Relaxed structures from a DFT study of interstitial P in GeO2 (P42/mnm)

They can include metastable forms and reference structures, such as a clean host or a free molecule. Learned potentials proposed many of the starting structures, and made any amorphous part.

A periodic cell (Ge78O156P, charge +5), relaxed in r2SCAN:
235
Lattice="0 13.235 2.8701 -13.235 0 2.8701 8.8233 4.4117 11.4803" pbc="T T T"
O -0.647 1.062 1.438
P 0.73 1.896 1.436
Ge -2.373 2.338 1.44
O -0.852 5.264 1.436
O -5.31 0.861 1.47
O -3.036 1.326 2.843
O 1.293 1.359 2.756
O -10.067 3.103 2.885
O -5.769 3.073 2.865
O -1.354 3.08 2.854
Ge -4.44 4.483 2.884
Ge -0.068 4.516 2.934
O 1.348 5.733 2.853
O -3.061 5.765 2.869
O -1.356 7.46 2.864
Ge -0.039 8.817 2.861
O -1.423 11.863 2.893
O -11.941 1.358 2.987
O -7.627 1.444 2.973
Ge -6.425 2.16 4.303
Ge -2.216 2.198 4.303
Ge -9.26 2.329 4.303
Ge 2.268 2.263 4.304
O -12.449 3.414 4.308
O -3.579 3.548 4.286
O -7.976 3.61 4.305
O 0.871 3.551 4.25
O -9.669 5.326 4.307
O -5.291 5.284 4.32
Ge -2.234 6.647 4.314
Ge 2.172 6.649 4.324
Ge -11.057 6.664 4.304
Ge -6.586 6.684 4.308
O -7.97 7.962 4.299
O -3.56 7.974 4.295
O 0.829 7.964 4.296
O -9.685 9.651 4.309
O -5.265 9.671 4.308
O -0.887 9.675 4.303
Ge -2.283 10.946 4.3
Ge -6.601 10.989 4.297
O 0.805 12.344 4.303
O -3.57 12.357 4.291
O -0.883 5.287 4.35
O -7.625 1.444 5.632
O -1.337 3.047 5.714
O -10.067 3.105 5.724
O -5.76 3.066 5.738
O 3.086 3.084 5.732
Ge -4.388 4.433 5.745
O -7.44 5.811 5.74
O -3.071 5.768 5.74
O 1.334 5.755 5.741
O -10.187 7.47 5.749
O -1.364 7.477 5.747
Ge -8.811 8.801 5.744
Ge -4.408 8.803 5.748
Ge -0.029 8.802 5.745
O -11.925 10.162 5.729
O -7.482 10.158 5.737
O 1.313 10.16 5.742
O -10.195 11.822 5.745
O -5.765 11.865 5.739
O -1.426 11.864 5.712
Ge -8.813 13.059 5.711
Ge -4.408 13.179 5.722
Ge 0.004 4.403 5.76
Ge -8.809 4.624 5.818
O -5.745 7.487 5.755
O 3.045 7.485 5.753
O -3.09 10.152 5.758
Ge -0.046 12.992 5.834
O -0.837 14.064 7.131
Ge -6.644 2.243 7.176
Ge -2.213 2.207 7.169
O 0.859 3.549 7.17
O -7.951 3.625 7.168
O -3.552 3.553 7.164
O 5.273 3.566 7.189
O -9.707 5.318 7.226
O -5.27 5.266 7.175
O -0.868 5.257 7.179
O 3.553 5.282 7.191
Ge -6.581 6.634 7.207
Ge -2.204 6.609 7.19
Ge 2.195 6.618 7.188
O -7.955 7.949 7.181
O -3.545 7.955 7.186
O 0.844 7.962 7.175
O -9.679 9.643 7.178
O -5.259 9.656 7.186
O -0.871 9.688 7.173
O 3.563 9.655 7.175
Ge -11.031 10.926 7.172
Ge -6.584 10.969 7.179
Ge -2.238 10.991 7.206
Ge 2.226 10.955 7.19
O -7.933 12.324 7.174
O 0.897 12.345 7.206
O -3.549 12.362 7.17
O -9.753 13.892 7.173
O -5.247 14.037 7.166
O -5.761 3.07 8.602
O -1.352 3.062 8.604
O 3.054 3.072 8.606
Ge -8.804 4.439 8.646
Ge -4.404 4.411 8.608
Ge -0.008 4.409 8.616
Ge 4.396 4.416 8.625
O 5.77 5.748 8.636
O -7.463 5.77 8.624
O -3.066 5.753 8.622
O 1.336 5.756 8.619
O -5.742 7.472 8.637
O -1.348 7.469 8.621
O 3.058 7.474 8.62
Ge -8.809 8.789 8.621
Ge -4.397 8.8 8.622
Ge -0.012 8.814 8.607
Ge 4.416 8.803 8.619
O -7.48 10.158 8.618
O -3.077 10.166 8.635
O 1.34 10.16 8.614
O -10.196 11.826 8.599
O -5.757 11.867 8.61
O -1.354 11.896 8.6
O 3.065 11.886 8.588
Ge -8.811 13.061 8.636
Ge -4.394 13.195 8.625
Ge -0.001 13.252 8.625
Ge 4.387 13.251 8.603
O -3.068 14.572 8.594
O 1.353 14.608 8.554
O -3.549 3.558 10.048
Ge 2.19 6.621 10.049
O 0.856 7.968 10.043
O -0.862 9.689 10.036
O 3.542 9.696 10.027
Ge -6.593 10.989 10.05
Ge 2.195 11.047 10.029
O 0.858 12.397 10.036
O 5.254 12.404 10.032
O -9.72 14.072 9.97
O -5.325 14.092 10.003
O -0.86 14.11 10.033
O 3.529 14.106 10.022
Ge 2.197 15.449 10.039
O 0.852 3.563 10.051
O -5.262 5.275 10.051
O -0.875 5.267 10.059
O 3.544 5.283 10.067
Ge -6.61 6.614 10.07
Ge -2.204 6.61 10.055
Ge 6.606 6.611 10.06
O -7.953 7.949 10.064
O -3.537 7.95 10.064
O 5.263 7.961 10.073
O -5.264 9.654 10.052
Ge -2.2 11.035 10.052
O -7.944 12.376 10.064
O -3.562 12.378 10.058
O -7.52 14.618 11.448
Ge -4.409 4.422 11.461
Ge -0.022 4.41 11.476
Ge 4.367 4.405 11.488
O 5.785 5.743 11.523
O -3.052 5.773 11.537
O 1.307 5.78 11.51
O -5.732 7.451 11.517
O -1.32 7.486 11.492
O 3.048 7.485 11.488
O 7.478 7.487 11.506
Ge -4.396 8.809 11.474
Ge 0.017 8.851 11.45
Ge 4.359 8.869 11.46
O -7.486 10.167 11.48
O -3.07 10.169 11.486
O 1.346 10.198 11.471
O 5.755 10.172 11.475
O -5.773 11.892 11.471
O -1.363 11.912 11.471
O 3.063 11.907 11.455
Ge -4.444 13.253 11.469
Ge -0.009 13.25 11.476
Ge 4.388 13.257 11.465
O -3.088 14.588 11.467
O 1.335 14.591 11.468
O 5.732 14.594 11.453
Ge -2.14 6.668 12.917
Ge 2.169 6.656 12.91
O 0.869 8.04 12.925
O 5.197 8.03 12.919
O -5.291 9.699 12.871
O -0.886 9.735 12.867
O 3.526 9.715 12.916
Ge -6.659 11.062 12.9
Ge -2.244 11.075 12.9
Ge 2.213 11.08 12.888
Ge 6.577 11.066 12.904
O -3.59 12.382 12.911
O 0.849 12.383 12.907
O 5.252 12.391 12.899
O -5.302 14.101 12.902
O -0.868 14.095 12.911
O 3.537 14.103 12.903
O 7.935 14.104 12.911
Ge -2.211 15.438 12.902
Ge 2.189 15.447 12.906
Ge 6.564 15.429 12.881
Ge -6.626 15.459 12.903
O 5.257 16.799 12.929
O -5.244 5.238 12.961
O -0.895 5.239 12.984
O -3.533 7.96 12.977
Ge -4.482 8.928 14.289
Ge 0.01 9.041 14.275
O -5.769 11.88 14.343
O -1.366 11.889 14.342
O 3.071 11.908 14.339
Ge -4.444 13.249 14.339
Ge -0.002 13.24 14.338
Ge 4.391 13.241 14.335
O -3.076 14.567 14.333
O 1.34 14.577 14.346
O 5.73 14.568 14.325
Ge 8.779 17.404 14.253
O -3.063 10.145 14.368
O 1.38 10.227 14.354
O -5.762 16.305 14.358
O -1.345 16.283 14.357
O 3.051 16.293 14.352
O -3.583 12.383 15.778
Ge -2.192 15.37 15.759
O -3.513 16.755 15.75
O 0.879 16.782 15.764

A periodic cell (Ge78O156P, charge +4, atomic moments summing to 0.7 μB), relaxed in r2SCAN:
235
Lattice="0 13.235 2.8701 -13.235 0 2.8701 8.8233 4.4117 11.4803" pbc="T T T"
O -5.295 0.863 1.445
O -0.792 0.894 1.399
Ge -2.199 2.24 1.419
O -0.872 5.29 1.45
P -10.049 0.294 2.871
O -11.554 1.108 2.871
O -3.024 1.364 2.858
O 1.359 1.372 2.852
O -7.417 1.48 2.87
O -5.727 3.12 2.87
O -1.343 3.074 2.863
Ge -0.028 4.434 2.889
Ge -4.383 4.45 2.871
O 1.341 5.747 2.864
O -7.463 5.777 2.874
O -3.052 5.765 2.871
O -5.758 7.491 2.875
O -1.353 7.474 2.872
Ge -0.025 8.799 2.87
O -3.074 10.148 2.874
O -1.417 11.855 2.879
Ge -0.113 13.11 2.872
Ge -6.572 10.845 4.219
O -9.747 0.881 4.303
Ge -2.192 2.228 4.313
Ge 2.2 2.207 4.328
Ge -6.554 2.322 4.342
O -12.441 3.56 4.275
O -7.971 3.57 4.302
O -3.552 3.558 4.307
O 0.856 3.553 4.294
O -9.692 5.272 4.309
O -5.26 5.282 4.315
O -0.86 5.271 4.318
Ge -11.049 6.621 4.304
Ge -6.602 6.627 4.31
Ge -2.193 6.607 4.31
Ge 2.195 6.609 4.308
O -3.539 7.94 4.296
O -7.975 7.973 4.304
O 0.856 7.968 4.305
O -9.672 9.721 4.315
O -5.213 9.657 4.33
O -0.848 9.686 4.309
Ge -2.234 10.987 4.325
O -3.609 12.343 4.328
O 0.839 12.342 4.304
Ge -11.073 2.397 4.389
O -7.496 1.353 5.697
O -1.343 3.065 5.743
O 3.068 3.063 5.738
Ge 0.011 4.403 5.741
O -7.466 5.779 5.742
O -3.052 5.761 5.745
O 1.347 5.753 5.74
O -10.191 7.481 5.739
O -5.759 7.487 5.749
O -1.352 7.469 5.744
O 3.044 7.484 5.736
Ge -8.842 8.795 5.742
Ge -4.356 8.751 5.747
O -11.877 10.16 5.74
O -7.462 10.16 5.74
O -1.376 11.903 5.728
O -10.305 12.001 5.741
O -5.975 12.02 5.739
Ge -7.625 12.976 5.741
Ge -0.008 13.242 5.742
Ge -4.336 13.311 5.739
O -10.15 3.098 5.773
O -5.747 3.088 5.778
Ge -4.385 4.435 5.751
Ge -8.799 4.457 5.754
Ge -0.021 8.793 5.752
O -3.061 10.141 5.755
O 1.329 10.142 5.787
O -3.604 12.352 7.149
Ge -6.631 2.201 7.187
O 0.865 3.542 7.166
O -7.962 3.559 7.172
O -3.549 3.553 7.176
O 5.272 3.556 7.176
O -9.674 5.287 7.181
O -5.259 5.282 7.183
O -0.85 5.262 7.172
O 3.556 5.275 7.179
Ge -6.607 6.617 7.189
Ge -2.185 6.595 7.183
Ge 2.201 6.611 7.178
O -3.534 7.934 7.195
O 0.849 7.95 7.183
O -7.973 7.973 7.179
O -9.671 9.723 7.163
O -5.213 9.655 7.159
O -0.862 9.677 7.178
O 3.551 9.689 7.174
Ge -11.103 10.935 7.241
Ge -2.199 11.021 7.178
Ge 2.205 11.035 7.199
O 0.856 12.383 7.162
O -5.297 14.1 7.16
O -0.854 14.106 7.165
Ge -6.571 10.845 7.261
O -7.936 12.243 7.324
O -5.758 3.061 8.611
O -1.347 3.063 8.601
O 3.07 3.059 8.599
Ge -8.82 4.416 8.616
Ge -4.414 4.404 8.613
Ge 0.005 4.396 8.588
Ge 4.41 4.41 8.611
O -3.053 5.741 8.614
O 1.341 5.743 8.613
O 5.777 5.739 8.628
O -7.47 5.761 8.614
O -5.759 7.489 8.618
O -1.339 7.465 8.616
O 3.052 7.471 8.613
Ge -8.844 8.791 8.627
Ge -4.375 8.793 8.629
Ge 0.004 8.823 8.612
Ge 4.4 8.817 8.614
O -3.066 10.166 8.61
O 1.348 10.172 8.615
O -5.747 11.841 8.614
O -10.193 11.903 8.588
O -1.368 11.9 8.599
O 3.061 11.902 8.609
Ge -4.418 13.225 8.609
Ge -0.009 13.233 8.607
Ge 4.409 13.24 8.627
O -3.073 14.576 8.59
O 1.348 14.574 8.605
O -7.464 10.098 8.663
Ge -8.797 13.202 8.676
O 0.869 3.523 10.019
Ge -2.204 6.604 10.026
Ge 2.19 6.607 10.035
O 5.262 7.962 10.048
O -5.262 9.675 10.036
O -0.854 9.694 10.039
O 3.557 9.696 10.041
Ge -2.212 11.03 10.043
Ge 2.205 11.038 10.045
O -3.563 12.374 10.042
O 0.846 12.369 10.037
O 5.263 12.375 10.046
O -9.68 14.094 10.034
O -5.295 14.081 10.028
O -0.866 14.093 10.039
O 3.551 14.096 10.043
Ge -2.214 15.432 10.034
Ge 2.207 15.435 10.039
O -3.549 3.559 10.058
O -5.261 5.277 10.052
O -0.851 5.256 10.052
O 3.537 5.257 10.059
Ge -6.622 6.616 10.053
Ge 6.601 6.624 10.05
O -7.986 7.939 10.06
O -3.546 7.95 10.068
O 0.857 7.961 10.052
Ge -6.605 11.015 10.075
O -7.959 12.36 10.07
Ge 0.029 4.37 11.412
O 3.073 7.497 11.444
Ge -4.422 4.415 11.48
Ge 4.4 4.396 11.479
O 5.773 5.737 11.494
O -3.049 5.776 11.502
O 1.329 5.757 11.523
O -5.759 7.471 11.49
O -1.321 7.5 11.45
O 7.463 7.502 11.472
Ge -4.442 8.838 11.468
Ge 0.022 8.867 11.469
Ge 4.426 8.854 11.472
O -7.476 10.159 11.485
O -3.067 10.15 11.482
O 1.361 10.175 11.483
O 5.77 10.172 11.48
O -5.762 11.889 11.485
O -1.363 11.888 11.478
O 3.06 11.898 11.477
Ge -4.42 13.24 11.474
Ge -0.008 13.23 11.471
Ge 4.405 13.232 11.472
O -7.487 14.584 11.479
O -3.077 14.586 11.469
O 1.35 14.567 11.467
O 5.754 14.572 11.467
Ge -2.248 6.806 12.834
O -0.922 5.289 12.919
Ge 2.267 6.733 12.879
O -3.614 7.968 12.947
O 0.85 7.978 12.922
O 5.264 7.97 12.909
O -5.285 9.701 12.9
O -0.87 9.681 12.915
O 3.56 9.697 12.912
Ge -6.638 11.043 12.912
Ge -2.225 11.038 12.906
Ge 2.215 11.046 12.912
Ge 6.607 11.042 12.914
O -3.57 12.369 12.908
O 0.835 12.353 12.904
O 5.273 12.368 12.902
O -5.284 14.093 12.909
O -0.863 14.098 12.913
O 3.569 14.082 12.913
O 7.969 14.101 12.916
Ge -6.618 15.45 12.915
Ge -2.208 15.444 12.887
Ge 2.227 15.415 12.878
Ge 6.582 15.411 12.899
O 5.26 16.777 12.92
O -5.205 5.299 12.956
Ge -4.476 8.895 14.348
O -3.074 10.165 14.348
O -5.767 11.882 14.349
Ge -4.446 13.215 14.337
Ge -0.022 13.206 14.333
Ge 4.435 13.205 14.334
O 1.364 14.504 14.296
O -3.084 14.553 14.3
O 3.077 16.248 14.343
O -1.373 7.492 14.352
Ge 0.018 8.88 14.351
O -1.367 11.888 14.354
O -5.769 16.307 14.366
O -1.368 16.309 14.371
O 0.888 16.651 15.638
Ge -2.283 15.346 15.717
O -3.56 12.385 15.781
O -3.572 16.752 15.791

A periodic cell (Ge32O64P, charge +5), relaxed in r2SCAN:
97
Lattice="0 8.8233 -5.7402 8.8233 0 -5.7402 -8.8233 0 -5.7402" pbc="T T T"
O 0.878 7.96 -15.801
O -1.508 7.727 -14.618
O 3.061 7.512 -14.347
O -0.818 5.363 -12.969
O -3.569 7.965 -12.961
O 0.847 3.548 -12.91
Ge -2.265 6.601 -12.864
Ge 2.233 6.575 -12.942
O 0.838 7.884 -12.912
O 5.25 7.967 -12.893
Ge 4.231 8.805 -11.55
O -1.341 3.108 -11.542
O 3.054 3.089 -11.496
Ge 0.042 4.475 -11.498
O -3.061 5.716 -11.474
O 1.394 5.731 -11.496
O -5.76 7.51 -11.511
O -1.38 7.499 -11.507
O 3.038 7.455 -11.488
Ge 0.01 8.807 -11.478
O 7.315 7.727 -11.245
O -0.817 0.893 -10.059
Ge 2.244 2.246 -10.057
Ge -2.179 2.579 -10.058
O -3.646 3.527 -10.058
O 0.823 3.536 -10.057
O 5.315 3.548 -10.058
O -5.239 5.293 -10.057
O -0.868 5.267 -10.058
O 3.628 5.284 -10.058
Ge 6.624 6.24 -10.057
Ge -6.556 6.612 -10.059
Ge -2.215 6.624 -10.057
Ge 2.204 6.57 -10.056
O -3.558 7.948 -10.058
O 0.845 7.917 -10.06
O 5.268 7.919 -10.056
P 6.637 8.82 -10.06
O -2.868 1.091 -8.874
Ge 0.215 0.011 -8.567
O 1.409 1.36 -8.628
O -5.78 3.081 -8.635
O -1.348 3.112 -8.576
O 3.056 3.087 -8.619
Ge 4.409 4.341 -8.616
Ge -8.75 4.4 -8.608
Ge -4.45 4.421 -8.606
Ge 0.039 4.473 -8.616
O -7.421 5.74 -8.635
O -3.058 5.716 -8.639
O 1.392 5.729 -8.62
O 5.796 5.703 -8.573
O -1.379 7.499 -8.609
O 3.04 7.456 -8.628
Ge 0.013 8.804 -8.64
Ge 4.233 8.806 -8.562
O -5.214 0.935 -7.17
O -0.804 0.851 -7.223
O 3.61 0.933 -7.203
Ge -6.609 2.244 -7.203
Ge 2.212 2.242 -7.175
Ge 6.712 2.213 -7.249
O -3.56 3.453 -7.231
O 0.846 3.545 -7.207
O -5.223 5.273 -7.168
O 3.602 5.27 -7.207
Ge -2.263 6.604 -7.247
Ge 2.234 6.575 -7.176
O 0.839 7.883 -7.205
Ge -2.111 2.214 -7.129
O 5.267 3.453 -7.141
O -0.816 5.366 -7.145
Ge -8.608 0.013 -5.814
O -2.995 1.317 -5.769
O 1.387 1.306 -5.768
Ge -4.416 4.343 -5.76
Ge 0.073 4.398 -5.769
Ge 4.371 4.42 -5.767
O -3.029 5.705 -5.801
Ge -4.387 0.012 -5.737
O -7.415 1.364 -5.749
O -1.318 3.102 -5.737
O 3.042 3.08 -5.742
O 1.406 5.736 -5.743
O 5.956 1.092 -5.499
O -5.222 0.901 -4.319
O -0.817 0.87 -4.318
O 3.572 0.857 -4.317
Ge -2.16 2.193 -4.319
Ge 2.179 2.206 -4.317
O 0.86 3.526 -4.318
O -0.731 5.293 -4.319
Ge -4.388 0.013 -2.9
O -2.996 1.318 -2.868
O 1.386 1.306 -2.867
O -1.318 3.103 -2.9
O -0.804 0.851 -1.417

A periodic cell (Ge32O64P, charge +5), relaxed in HSE06:
97
Lattice="0 8.8233 -5.7402 8.8233 0 -5.7402 -8.8233 0 -5.7402" pbc="T T T"
O 0.76 7.946 -15.8
O -1.416 7.471 -14.377
Ge -0.049 8.6 -14.263
O -0.869 5.281 -12.978
O -3.559 7.953 -12.957
O 0.852 3.535 -12.897
Ge -2.218 6.613 -12.898
Ge 2.199 6.592 -12.926
O 0.878 7.926 -12.899
O 5.265 7.953 -12.904
Ge -0.066 4.488 -11.564
Ge 4.429 4.589 -11.58
O -1.37 3.079 -11.493
O 1.36 5.705 -11.478
O -3.048 5.756 -11.487
O -5.804 7.47 -11.484
O -1.334 7.461 -11.499
O 3.049 7.454 -11.502
O 7.407 7.471 -11.485
Ge -4.391 8.686 -11.53
Ge 0.031 8.815 -11.489
Ge 4.376 8.822 -11.483
O 1.276 1.342 -11.379
O -0.685 1.077 -10.061
P 0.694 1.879 -10.06
Ge -2.361 2.32 -10.061
Ge 3.764 2.402 -10.057
O 0.766 3.397 -10.061
O 5.183 3.504 -10.061
O -3.605 3.599 -10.06
O -0.826 5.246 -10.06
O -5.268 5.277 -10.061
O 3.584 5.282 -10.06
Ge -6.618 6.562 -10.061
Ge -2.183 6.617 -10.06
Ge 2.193 6.623 -10.061
Ge 6.588 6.602 -10.06
O -3.537 7.927 -10.06
O 0.867 7.961 -10.06
O 5.249 7.965 -10.061
O 1.275 1.342 -8.742
O 5.702 1.375 -8.662
O -3.054 1.349 -8.638
O -5.758 3.078 -8.631
O -1.369 3.079 -8.629
O 3.115 3.119 -8.598
Ge -4.423 4.435 -8.632
Ge -0.066 4.488 -8.557
O 1.361 5.705 -8.642
O -7.493 5.756 -8.624
O -3.049 5.756 -8.634
O 5.779 5.772 -8.623
O -5.804 7.468 -8.637
O -1.335 7.461 -8.623
O 3.049 7.453 -8.618
Ge -4.392 8.685 -8.591
Ge 0.031 8.815 -8.632
Ge 4.376 8.821 -8.638
Ge 4.429 4.59 -8.541
O -0.841 0.812 -7.204
O 3.529 0.849 -7.231
Ge -6.576 2.249 -7.224
Ge -2.237 2.213 -7.189
Ge 2.247 2.249 -7.156
Ge 6.586 2.214 -7.191
O 0.851 3.535 -7.222
O -3.557 3.6 -7.193
O 5.265 3.6 -7.187
O -5.278 5.31 -7.231
Ge -2.218 6.612 -7.224
Ge 2.198 6.593 -7.194
O 0.877 7.925 -7.222
O -5.294 0.849 -7.15
O -0.869 5.282 -7.143
O 3.546 5.311 -7.15
Ge -0.049 8.6 -5.858
O 1.359 1.354 -5.782
O -1.353 3.034 -5.756
O -5.705 3.117 -5.781
O -3.044 5.772 -5.757
O 1.33 5.755 -5.756
O 5.769 1.349 -5.744
O -3.119 1.373 -5.721
O 3.064 3.077 -5.748
Ge 0.003 4.397 -5.737
Ge 4.4 4.435 -5.749
O -5.282 0.714 -4.32
O -0.819 0.814 -4.321
O 3.543 0.865 -4.32
Ge -2.057 2.115 -4.321
Ge 2.198 2.201 -4.319
O 0.844 3.535 -4.32
O -0.877 5.253 -4.32
O 1.358 1.353 -2.857
O -1.353 3.033 -2.884
Ge 0.004 4.396 -2.903
O -0.842 0.812 -1.437

A periodic cell (Ge32O64P, charge +4, net moment 1 μB), relaxed in HSE06:
97
Lattice="0 8.8233 -5.7402 8.8233 0 -5.7402 -8.8233 0 -5.7402" pbc="T T T"
O 0.817 7.934 -15.779
O -1.362 7.447 -14.366
O 3.013 7.496 -14.357
O 1.33 5.731 -14.304
Ge 4.424 8.792 -14.282
O -3.539 7.859 -13.058
Ge -2.184 6.477 -12.997
O 0.783 3.538 -12.896
O -0.834 5.282 -12.908
Ge 2.189 6.631 -12.893
O 5.247 7.941 -12.893
O 0.795 7.967 -12.896
O -1.391 3.086 -11.481
O 2.991 3.081 -11.481
Ge -0.034 4.422 -11.481
Ge 4.405 4.443 -11.481
O -3.048 5.765 -11.481
O 1.334 5.75 -11.481
O 7.42 7.444 -11.481
O 3.025 7.498 -11.481
O -5.92 7.604 -11.481
O -1.592 7.643 -11.48
Ge -3.246 8.571 -11.481
O -0.824 0.873 -10.076
Ge -2.244 2.206 -10.061
O 0.783 3.538 -10.065
O 5.226 3.54 -10.052
O -5.267 5.329 -10.056
O -0.834 5.282 -10.054
Ge 2.189 6.63 -10.069
Ge 6.599 6.592 -10.054
O 5.246 7.941 -10.069
O 0.795 7.967 -10.065
Ge 2.144 2.383 -9.959
O -3.591 3.567 -10.045
O 3.543 5.278 -10.046
Ge -6.701 6.543 -9.978
Ge -2.184 6.477 -9.964
O -3.539 7.859 -9.903
O 1.331 5.731 -8.657
Ge 4.424 8.792 -8.679
Ge -0.026 0.005 -8.61
O -3.076 1.347 -8.592
O 1.341 1.379 -8.613
O -5.776 3.109 -8.638
O -1.369 3.094 -8.646
O 3.047 3.109 -8.584
O 7.454 3.093 -8.575
Ge -4.426 4.427 -8.609
Ge -0.022 4.414 -8.584
Ge 4.397 4.427 -8.612
O -3.048 5.695 -8.572
O 5.776 5.695 -8.649
O -1.362 7.448 -8.596
O 3.013 7.496 -8.604
Ge -6.679 2.383 -7.262
O -5.36 0.89 -7.18
O -0.876 0.888 -7.176
O 3.553 0.864 -7.184
Ge 2.202 2.217 -7.167
Ge 6.579 2.206 -7.159
Ge -2.17 2.313 -7.212
O -3.597 3.54 -7.169
O 0.847 3.561 -7.18
O 5.233 3.567 -7.176
O -5.28 5.278 -7.176
O -0.843 5.281 -7.171
O 3.557 5.329 -7.166
Ge 2.123 6.543 -7.243
Ge -2.224 6.592 -7.167
O 0.817 7.934 -7.182
Ge 4.392 -0.001 -5.74
Ge 0.052 0.092 -5.74
P -5.661 0.308 -5.74
O -7.166 1.11 -5.741
O 5.75 1.336 -5.74
O 1.367 1.37 -5.74
O -2.991 1.453 -5.74
O -1.345 3.119 -5.741
O 3.04 3.076 -5.741
Ge 0.004 4.417 -5.74
Ge 4.384 4.409 -5.74
O -3.06 5.739 -5.74
O 1.365 5.759 -5.74
Ge -0.116 8.703 -5.74
O -5.361 0.89 -4.301
O -0.876 0.888 -4.305
O 3.553 0.864 -4.298
Ge 2.202 2.217 -4.314
Ge -2.17 2.314 -4.269
O 0.847 3.561 -4.301
O -0.843 5.281 -4.31
Ge -0.026 0.005 -2.871
O -3.076 1.347 -2.889
O 1.342 1.379 -2.868
Ge -0.022 4.414 -2.897
O -0.824 0.873 -1.405

A periodic cell (Ge32O64P, charge +3), relaxed in HSE06:
97
Lattice="0 8.8233 -5.7402 8.8233 0 -5.7402 -8.8233 0 -5.7402" pbc="T T T"
O 0.811 7.938 -15.77
O -1.343 7.442 -14.374
O 3.014 7.489 -14.352
O 1.33 5.731 -14.306
Ge 4.421 8.797 -14.283
O -3.494 7.862 -13.105
Ge -2.183 6.499 -12.995
O 0.789 3.538 -12.895
O -0.836 5.286 -12.904
Ge 2.189 6.629 -12.895
O 5.249 7.946 -12.888
O 0.792 7.96 -12.892
O -1.393 3.088 -11.481
O 3.009 3.072 -11.481
Ge -0.031 4.419 -11.481
Ge 4.403 4.431 -11.481
O 1.339 5.747 -11.48
O -3.061 5.774 -11.481
O 3.026 7.494 -11.481
O 7.436 7.456 -11.481
O -5.997 7.586 -11.481
O -1.612 7.651 -11.481
Ge -3.376 8.584 -11.481
O -0.828 0.88 -10.074
Ge -2.243 2.207 -10.059
O 0.789 3.538 -10.066
O 5.233 3.538 -10.053
O -5.272 5.328 -10.053
O -0.836 5.286 -10.057
Ge 2.19 6.629 -10.066
Ge 6.607 6.597 -10.057
O 5.249 7.946 -10.073
O 0.792 7.96 -10.069
Ge 2.136 2.34 -9.977
O -3.594 3.567 -10.046
O 3.547 5.278 -10.047
Ge -2.184 6.499 -9.966
Ge -6.707 6.554 -9.984
O -3.494 7.862 -9.856
O 1.33 5.731 -8.656
O 5.786 5.689 -8.651
Ge 4.421 8.797 -8.678
Ge -0.026 0.006 -8.608
O -3.075 1.356 -8.595
O 1.316 1.384 -8.598
O -5.787 3.103 -8.628
O -1.367 3.097 -8.645
O 3.037 3.103 -8.593
O 7.456 3.097 -8.575
Ge -4.428 4.423 -8.607
Ge -0.019 4.415 -8.588
Ge 4.395 4.423 -8.615
O -3.038 5.689 -8.57
O -1.343 7.443 -8.587
O 3.014 7.489 -8.61
O -5.418 0.878 -7.229
O -0.867 0.89 -7.183
O 3.549 0.864 -7.179
Ge 2.193 2.219 -7.169
Ge 6.58 2.207 -7.162
Ge -6.687 2.34 -7.244
Ge -2.159 2.31 -7.207
O -3.591 3.538 -7.168
O 0.848 3.565 -7.182
O 5.229 3.567 -7.175
O -5.276 5.278 -7.174
O -0.84 5.283 -7.174
O 3.551 5.328 -7.168
Ge -2.216 6.597 -7.164
Ge 2.116 6.554 -7.237
O 0.81 7.937 -7.191
Ge 4.393 0 -5.74
Ge 0.029 0.081 -5.741
P -5.489 0.259 -5.74
O -7.176 1.129 -5.741
O 5.747 1.343 -5.74
O 1.358 1.367 -5.74
O -2.919 1.451 -5.74
O -1.328 3.134 -5.74
O 3.037 3.078 -5.74
Ge 0.006 4.422 -5.74
Ge 4.382 4.416 -5.74
O -3.057 5.741 -5.741
O 1.353 5.747 -5.74
Ge -0.081 8.731 -5.741
O -5.419 0.877 -4.252
O -0.866 0.89 -4.298
O 3.55 0.864 -4.302
Ge 2.194 2.219 -4.312
Ge -2.159 2.31 -4.274
O 0.848 3.565 -4.299
O -0.84 5.283 -4.307
Ge -0.026 0.006 -2.873
O -3.076 1.356 -2.886
O 1.317 1.384 -2.882
Ge -0.019 4.415 -2.893
O -0.828 0.88 -1.407
